Relaxed structures: Cd2Hg4Se3S3

In Cd2Hg4Se3S3, every Cd atom was replaced by Mg, Zn or Pb. Each began in the structure of Cd2Hg4Se3S3, and the atoms and the lattice relaxed within its symmetry.

Cd2Hg4Se3S3 (P1), relaxed in r2SCAN+rVV10 (our DFT code):
12
Lattice="6.3682 -3.6775 -0.0007 6.3639 3.67 -0.0013 -0.0011 -0.0006 6.94" pbc="T T T"
Hg 8.428 -2.479 0.061
Hg 4.243 -2.374 0.06
S 8.451 2.429 0.839
S 6.367 -1.182 0.859
Se 4.279 2.432 0.855
Cd 6.367 -1.155 3.391
Hg 8.427 2.399 3.394
Hg 4.303 2.401 3.527
Se 8.45 -2.466 4.331
Se 4.258 -2.424 4.331
S 6.389 1.186 4.341
Cd 6.428 1.184 6.875

Cd2Hg4Se3S3 (P1), relaxed in TM (VASP):
12
Lattice="6.3904 -3.6922 -0.001 6.3857 3.684 -0.0013 -0.0012 -0.0003 6.9536" pbc="T T T"
Hg 8.465 -2.481 0.065
Hg 4.256 -2.385 0.065
S 8.477 2.441 0.834
S 6.389 -1.183 0.856
Se 4.298 2.444 0.86
Cd 6.388 -1.162 3.394
Hg 8.462 2.405 3.399
Hg 4.31 2.407 3.544
Se 8.473 -2.48 4.339
Se 4.275 -2.434 4.34
S 6.412 1.188 4.345
Cd 6.446 1.19 6.885

Cd2Hg4Se3S3 (P1), relaxed in HSE06 (our DFT code):
12
Lattice="6.4051 -3.6983 -0.0002 6.4031 3.6948 -0.0007 -0.0005 -0.0005 6.9734" pbc="T T T"
Hg 8.477 -2.496 0.057
Hg 4.267 -2.392 0.057
S 8.508 2.448 0.85
S 6.403 -1.197 0.86
Se 4.297 2.449 0.858
Cd 6.405 -1.158 3.413
Hg 8.48 2.422 3.422
Hg 4.33 2.422 3.536
Se 8.508 -2.477 4.351
Se 4.28 -2.44 4.352
S 6.426 1.204 4.357
Cd 6.468 1.192 6.915

Cd2Hg4Se3S3 (P1), relaxed in HISS+SOC (our DFT code):
12
Lattice="6.3441 -3.6629 -0.0001 6.3421 3.6595 -0.0005 -0.0003 -0.0004 6.915" pbc="T T T"
Hg 8.397 -2.473 0.055
Hg 4.224 -2.368 0.055
S 6.342 -1.194 0.847
S 8.434 2.43 0.848
Se 4.25 2.43 0.857
Cd 6.344 -1.149 3.383
Hg 8.4 2.398 3.389
Hg 4.288 2.399 3.506
Se 4.233 -2.421 4.32
Se 2.089 1.205 4.32
S 6.365 1.201 4.315
Cd 6.407 1.183 6.856

Cd2Hg4Se3S3 (P1), relaxed in LDA (CP2K):
12
Lattice="6.2941 -3.6367 0.0007 6.2939 3.6363 0.0006 0.0007 -0.0001 6.88" pbc="T T T"
Hg 8.322 -2.453 0.054
Hg 4.198 -2.342 0.054
Se 4.218 2.417 0.847
S 8.362 2.414 0.839
S 6.293 -1.171 0.856
Cd 6.296 -1.151 3.375
Hg 8.332 2.382 3.366
Hg 4.268 2.379 3.482
Se 4.204 -2.403 4.298
Se 8.367 -2.438 4.298
S 6.322 1.181 4.305
Cd 6.349 1.183 6.825

Mg2Hg4Se3S3 (P1), relaxed in r2SCAN (our DFT code):
12
Lattice="6.3348 -3.6549 -0.0051 6.3247 3.6374 -0.0092 -0.0078 -0.0039 6.8957" pbc="T T T"
Hg 8.369 -2.443 0.053
Hg 4.226 -2.338 0.056
Se 4.308 2.389 0.814
S 8.346 2.382 0.801
S 6.332 -1.099 0.905
Mg 6.327 -1.124 3.35
Hg 8.36 2.344 3.378
Hg 4.281 2.35 3.497
Se 4.288 -2.391 4.271
Se 8.34 -2.433 4.266
S 6.345 1.091 4.368
Mg 6.398 1.149 6.821

Mg2Hg4Se3S3 (P1), relaxed in HISS+SOC (our DFT code):
12
Lattice="6.28 -3.6209 -0.004 6.2723 3.6076 -0.0074 -0.0062 -0.0032 6.8447" pbc="T T T"
Hg 8.298 -2.429 0.05
Hg 4.188 -2.326 0.053
Se 4.254 2.373 0.819
S 8.295 2.37 0.811
S 6.276 -1.114 0.883
Mg 6.273 -1.114 3.327
Hg 8.292 2.336 3.356
Hg 4.245 2.341 3.467
Se 8.288 -2.412 4.246
Se 4.236 -2.373 4.25
S 6.291 1.109 4.32
Mg 6.349 1.144 6.774

Zn2Hg4Se3S3 (P1), relaxed in PBEsol (our DFT code):
12
Lattice="6.1911 -3.5744 -0.0048 6.18 3.5551 -0.0107 -0.0084 -0.0056 6.71" pbc="T T T"
Hg 8.14 -2.394 0.048
Hg 4.156 -2.286 0.054
Se 4.264 2.285 0.745
S 8.097 2.277 0.735
S 6.188 -1.015 0.951
Zn 6.187 -1.062 3.28
Hg 8.134 2.286 3.285
Hg 4.22 2.297 3.398
Se 4.248 -2.289 4.111
Se 8.098 -2.331 4.105
S 6.202 1.004 4.321
Zn 6.251 1.083 6.66

Zn2Hg4Se3S3 (P1), relaxed in HSE06 (our DFT code):
12
Lattice="6.2579 -3.6064 -0.0049 6.2451 3.5843 -0.0105 -0.0084 -0.0053 6.7716" pbc="T T T"
Hg 8.236 -2.417 0.046
Hg 4.198 -2.314 0.05
S 8.194 2.298 0.749
Se 4.301 2.306 0.759
S 6.255 -1.04 0.949
Zn 6.252 -1.08 3.313
Hg 8.227 2.311 3.321
Hg 4.256 2.322 3.428
Se 8.194 -2.354 4.149
Se 4.283 -2.312 4.153
S 6.266 1.027 4.347
Zn 6.317 1.096 6.722

Zn2Hg4Se3S3 (P1), relaxed in HISS+SOC (our DFT code):
12
Lattice="6.1971 -3.5708 -0.0049 6.1844 3.5489 -0.0102 -0.0082 -0.005 6.7164" pbc="T T T"
Hg 8.154 -2.393 0.043
Hg 4.157 -2.288 0.048
S 8.121 2.28 0.748
Se 4.253 2.288 0.757
S 6.194 -1.036 0.938
Zn 6.191 -1.072 3.286
Hg 8.147 2.286 3.289
Hg 4.216 2.297 3.398
Se 4.236 -2.293 4.124
Se 8.121 -2.335 4.119
S 6.205 1.023 4.307
Zn 6.255 1.089 6.666

Pb2Hg4Se3S3 (P1), relaxed in HSE06 (our DFT code) (doubtful: it relaxed to a cell whose proportions differ from the given one's by over 8%):
12
Lattice="6.3403 -3.931 0.0027 6.5215 4.2627 0.0258 0.0152 0.0212 6.9449" pbc="T T T"
Hg 2.151 1.342 0.033
Pb 6.616 1.561 0.108
Hg 10.734 1.647 0.052
S 6.335 -1.484 0.827
Se 10.524 -0.95 0.821
S 2.276 -1.085 0.858
Hg 2.101 -1.248 3.408
Hg 4.369 2.822 3.469
Pb 6.313 -1.16 3.552
Se 2.324 1.272 4.307
Se 10.593 1.428 4.348
S 6.549 1.856 4.338

Pb2Hg4Se3S3 (P1), relaxed in HISS+SOC (our DFT code) (doubtful: it relaxed to a cell whose proportions differ from the given one's by over 8%):
12
Lattice="6.2266 -3.9672 -0.0066 6.386 4.293 0.0236 0.0085 0.0281 6.8311" pbc="T T T"
Hg 2.11 1.326 0.017
Hg 10.514 1.631 0.022
Pb 6.476 1.59 0.134
S 2.234 -1.096 0.81
Se 10.312 -0.953 0.779
S 6.216 -1.615 0.863
Hg 2.067 -1.238 3.327
Hg 4.27 2.866 3.405
Pb 6.197 -1.186 3.505
Se 2.278 1.273 4.211
Se 10.39 1.439 4.234
S 6.416 1.991 4.33

Pb2Hg4Se3S3 (P1), relaxed in LDA (CP2K):
12
Lattice="5.6902 -3.3589 -0.0173 6.5364 4.7501 0.0029 -0.0064 0.0217 6.5945" pbc="T T T"
Hg 3.767 -2.204 0.001
Hg 7.923 -1.678 0.081
Pb 6.65 1.956 0.144
S 5.663 -0.709 0.749
Se 9.929 -0.078 0.679
S 1.85 -0.718 0.763
Hg 1.896 -1.07 3.264
Hg 4.289 2.945 3.329
Pb 5.592 -0.485 3.416
Se 2.249 1.474 4.032
Se 10.403 2.094 4.03
S 6.589 2.151 4.067

Zn2Hg4Se3S3 (P1), held on the lattice of Cd2Hg4Se3S3, relaxed in r2SCAN (our DFT code):
12
Lattice="6.406 -3.6996 -0.0008 6.4019 3.6925 -0.0013 -0.0011 -0.0004 6.9756" pbc="T T T"
Hg 8.435 -2.475 0.043
Hg 4.298 -2.377 0.044
Se 4.416 2.372 0.786
S 8.379 2.364 0.779
S 6.405 -1.044 1.001
Zn 6.408 -1.087 3.426
Hg 8.434 2.389 3.433
Hg 4.369 2.398 3.53
Se 4.402 -2.363 4.275
Se 8.388 -2.401 4.273
S 6.426 1.049 4.498
Zn 6.483 1.131 6.944

Zn2Hg4Se3S3 (P1), held on the lattice of Cd2Hg4Se3S3, relaxed in PBEsol (our DFT code):
12
Lattice="6.3472 -3.6666 -0.0006 6.3454 3.6636 -0.0013 -0.001 -0.0006 6.9171" pbc="T T T"
Hg 8.358 -2.455 0.045
Hg 4.257 -2.353 0.047
Se 4.372 2.357 0.783
S 8.31 2.352 0.777
S 6.346 -1.042 0.985
Zn 6.35 -1.076 3.393
Hg 8.359 2.372 3.401
Hg 4.331 2.379 3.5
Se 8.316 -2.383 4.242
Se 4.358 -2.347 4.244
S 6.369 1.051 4.454
Zn 6.426 1.124 6.883

Zn2Hg4Se3S3 (P1), held on the lattice of Cd2Hg4Se3S3, relaxed in HSE06 (our DFT code):
12
Lattice="6.4051 -3.6984 -0.0003 6.403 3.6948 -0.0008 -0.0006 -0.0005 6.9734" pbc="T T T"
Hg 8.442 -2.474 0.043
Hg 4.291 -2.379 0.043
Se 4.401 2.383 0.796
S 8.396 2.378 0.791
S 6.403 -1.065 0.982
Zn 6.407 -1.093 3.424
Hg 8.443 2.395 3.436
Hg 4.362 2.402 3.527
Se 4.388 -2.374 4.284
Se 8.403 -2.409 4.283
S 6.426 1.073 4.476
Zn 6.484 1.139 6.941

Zn2Hg4Se3S3 (P1), held on the lattice of Cd2Hg4Se3S3, relaxed in HISS+SOC (our DFT code):
12
Lattice="6.3434 -3.663 -0.0003 6.3413 3.6593 -0.0005 -0.0005 -0.0002 6.9155" pbc="T T T"
Hg 8.36 -2.452 0.042
Hg 4.249 -2.354 0.043
Se 4.351 2.366 0.794
S 8.323 2.361 0.79
S 6.342 -1.063 0.968
Zn 6.346 -1.086 3.395
Hg 8.363 2.372 3.404
Hg 4.32 2.378 3.497
Se 4.339 -2.356 4.254
Se 8.328 -2.391 4.253
S 6.364 1.07 4.432
Zn 6.421 1.132 6.882
